Relaxed structures: C20H18

In C20H18, every H atom was replaced by F or Cl. Each began in the structure of C20H18, and the atoms and the lattice relaxed within its symmetry.

C20H18 (C2), relaxed in HSE06+D3 (VASP):
{"group": "C2", "cell": {"a": 11.964, "b": 4.568, "c": 13.356, "beta": 111.23}, "sites": [["C", "4c", 0.0043, 0.6731, 0.8827], ["C", "4c", 0.0516, 0.8718, 0.978], ["C", "4c", 0.1119, 0.6079, 0.1442], ["C", "4c", 0.1164, 0.7557, 0.6527], ["C", "4c", 0.138, 0.2684, 0.2985], ["C", "4c", 0.1627, 0.7557, 0.0692], ["C", "4c", 0.1663, 0.5927, 0.5919], ["C", "4c", 0.1865, 0.4318, 0.2353], ["C", "4c", 0.1894, 0.9228, 0.738], ["C", "4c", 0.2105, 0.1016, 0.3835], ["H", "4c", 0.0205, 0.7519, 0.6344], ["H", "4c", 0.0421, 0.2694, 0.2798], ["H", "4c", 0.0602, 0.601, 0.8393], ["H", "4c", 0.0682, 0.0906, 0.9528], ["H", "4c", 0.1106, 0.4569, 0.5263], ["H", "4c", 0.1493, 0.0496, 0.7848], ["H", "4c", 0.1716, 0.9748, 0.4312], ["H", "4c", 0.2155, 0.6064, 0.0399], ["H", "4c", 0.2225, 0.9345, 0.111]]}

C20H18 (C2), relaxed in r2SCAN+D4 (our DFT code):
{"group": "C2", "cell": {"a": 11.94, "b": 4.547, "c": 13.217, "beta": 110.87}, "sites": [["C", "4c", 0.0043, 0.6739, 0.8819], ["C", "4c", 0.0516, 0.8763, 0.9771], ["C", "4c", 0.1122, 0.6084, 0.1444], ["C", "4c", 0.1154, 0.7539, 0.6531], ["C", "4c", 0.1387, 0.2653, 0.2999], ["C", "4c", 0.1632, 0.7602, 0.069], ["C", "4c", 0.1649, 0.5899, 0.5908], ["C", "4c", 0.1868, 0.4304, 0.2354], ["C", "4c", 0.1889, 0.9215, 0.739], ["C", "4c", 0.2118, 0.0979, 0.3854], ["H", "4c", 0.0196, 0.7506, 0.6355], ["H", "4c", 0.0428, 0.2662, 0.282], ["H", "4c", 0.0602, 0.5996, 0.8379], ["H", "4c", 0.068, 0.0958, 0.9511], ["H", "4c", 0.1089, 0.4548, 0.5246], ["H", "4c", 0.1493, 0.0487, 0.7869], ["H", "4c", 0.1734, 0.9707, 0.4343], ["H", "4c", 0.2166, 0.6123, 0.039], ["H", "4c", 0.2224, 0.9401, 0.1114]]}

C20H18 (C2), relaxed in LDA (CP2K):
{"group": "C2", "cell": {"a": 11.555, "b": 4.377, "c": 12.978, "beta": 109.93}, "sites": [["C", "4c", 0.007, 0.6746, 0.8818], ["C", "4c", 0.0536, 0.8857, 0.977], ["C", "4c", 0.109, 0.7505, 0.6505], ["C", "4c", 0.1132, 0.6104, 0.1454], ["C", "4c", 0.1384, 0.2578, 0.3027], ["C", "4c", 0.1604, 0.5815, 0.5869], ["C", "4c", 0.1666, 0.7702, 0.07], ["C", "4c", 0.1841, 0.9216, 0.7375], ["C", "4c", 0.1884, 0.4285, 0.237], ["C", "4c", 0.2129, 0.0873, 0.3895], ["H", "4c", 0.0095, 0.7484, 0.6331], ["H", "4c", 0.0388, 0.2583, 0.2847], ["H", "4c", 0.0658, 0.594, 0.8369], ["H", "4c", 0.0693, 0.116, 0.9493], ["H", "4c", 0.103, 0.4419, 0.5189], ["H", "4c", 0.1431, 0.0551, 0.7874], ["H", "4c", 0.1732, 0.9547, 0.4406], ["H", "4c", 0.2251, 0.6193, 0.0403], ["H", "4c", 0.2259, 0.9607, 0.114]]}

C20F18 (C2), relaxed in rVV10 (our DFT code):
{"group": "C2", "cell": {"a": 13.932, "b": 4.97, "c": 13.575, "beta": 115.32}, "sites": [["C", "4c", 0.0099, 0.6992, 0.1254], ["C", "4c", 0.0417, 0.8643, 0.9765], ["C", "4c", 0.1116, 0.6218, 0.1527], ["C", "4c", 0.1385, 0.7669, 0.6441], ["C", "4c", 0.1441, 0.2508, 0.2914], ["C", "4c", 0.1453, 0.7499, 0.0703], ["C", "4c", 0.1805, 0.5725, 0.5998], ["C", "4c", 0.1825, 0.4467, 0.2415], ["C", "4c", 0.2058, 0.9479, 0.7212], ["C", "4c", 0.2104, 0.068, 0.368], ["F", "4c", 0.0331, 0.7818, 0.6129], ["F", "4c", 0.0396, 0.2229, 0.2632], ["F", "4c", 0.047, 0.6578, 0.8182], ["F", "4c", 0.0612, 0.1244, 0.9504], ["F", "4c", 0.1176, 0.3918, 0.527], ["F", "4c", 0.1576, 0.1306, 0.7581], ["F", "4c", 0.1683, 0.8808, 0.4104], ["F", "4c", 0.1972, 0.5736, 0.032], ["F", "4c", 0.213, 0.965, 0.116]]}

C20F18 (C2), relaxed in r2SCAN+D3(BJ) (our DFT code):
{"group": "C2", "cell": {"a": 13.922, "b": 4.99, "c": 13.572, "beta": 115.5}, "sites": [["C", "4c", 0.01, 0.6975, 0.1246], ["C", "4c", 0.0415, 0.8619, 0.9767], ["C", "4c", 0.1109, 0.6195, 0.1515], ["C", "4c", 0.1403, 0.7693, 0.6454], ["C", "4c", 0.143, 0.2512, 0.289], ["C", "4c", 0.1446, 0.747, 0.0698], ["C", "4c", 0.1814, 0.4454, 0.2398], ["C", "4c", 0.1821, 0.5773, 0.6013], ["C", "4c", 0.2074, 0.9474, 0.7227], ["C", "4c", 0.2091, 0.0713, 0.3659], ["F", "4c", 0.0361, 0.7844, 0.614], ["F", "4c", 0.0397, 0.2234, 0.2604], ["F", "4c", 0.0459, 0.6576, 0.8196], ["F", "4c", 0.0611, 0.1164, 0.9516], ["F", "4c", 0.1197, 0.4022, 0.5284], ["F", "4c", 0.16, 0.1261, 0.7594], ["F", "4c", 0.1675, 0.888, 0.4076], ["F", "4c", 0.1952, 0.5737, 0.0318], ["F", "4c", 0.2116, 0.9569, 0.115]]}

C20F18 (C2), relaxed in r2SCAN+D4 (our DFT code):
{"group": "C2", "cell": {"a": 13.928, "b": 4.996, "c": 13.571, "beta": 115.59}, "sites": [["C", "4c", 0.01, 0.6984, 0.1247], ["C", "4c", 0.0414, 0.8623, 0.9768], ["C", "4c", 0.1109, 0.6199, 0.1516], ["C", "4c", 0.1406, 0.7682, 0.6454], ["C", "4c", 0.1427, 0.252, 0.2889], ["C", "4c", 0.1446, 0.7469, 0.0699], ["C", "4c", 0.1813, 0.4455, 0.2399], ["C", "4c", 0.1825, 0.5769, 0.6013], ["C", "4c", 0.2076, 0.9466, 0.7226], ["C", "4c", 0.2086, 0.0718, 0.3658], ["F", "4c", 0.0364, 0.7824, 0.614], ["F", "4c", 0.0394, 0.225, 0.2602], ["F", "4c", 0.0457, 0.6591, 0.8194], ["F", "4c", 0.0612, 0.1165, 0.9518], ["F", "4c", 0.1203, 0.4015, 0.5285], ["F", "4c", 0.16, 0.1247, 0.7592], ["F", "4c", 0.1668, 0.8891, 0.4074], ["F", "4c", 0.195, 0.5735, 0.0318], ["F", "4c", 0.2118, 0.9562, 0.1152]]}

C20F18 (C2), relaxed in LDA (CP2K):
{"group": "C2", "cell": {"a": 13.661, "b": 4.833, "c": 13.231, "beta": 115.39}, "sites": [["C", "4c", 0.0092, 0.7058, 0.1262], ["C", "4c", 0.0422, 0.8765, 0.9764], ["C", "4c", 0.1121, 0.6266, 0.1538], ["C", "4c", 0.136, 0.7612, 0.6425], ["C", "4c", 0.1441, 0.2455, 0.2923], ["C", "4c", 0.1465, 0.7591, 0.0712], ["C", "4c", 0.1785, 0.5615, 0.5981], ["C", "4c", 0.1832, 0.4465, 0.2427], ["C", "4c", 0.2041, 0.9476, 0.72], ["C", "4c", 0.211, 0.057, 0.3693], ["F", "4c", 0.0301, 0.776, 0.6114], ["F", "4c", 0.0389, 0.2179, 0.2638], ["F", "4c", 0.0483, 0.6599, 0.8172], ["F", "4c", 0.0621, 0.1396, 0.9509], ["F", "4c", 0.1154, 0.3775, 0.5249], ["F", "4c", 0.156, 0.1337, 0.7573], ["F", "4c", 0.1685, 0.8663, 0.4114], ["F", "4c", 0.1985, 0.5814, 0.0319], ["F", "4c", 0.2144, 0.9768, 0.118]]}
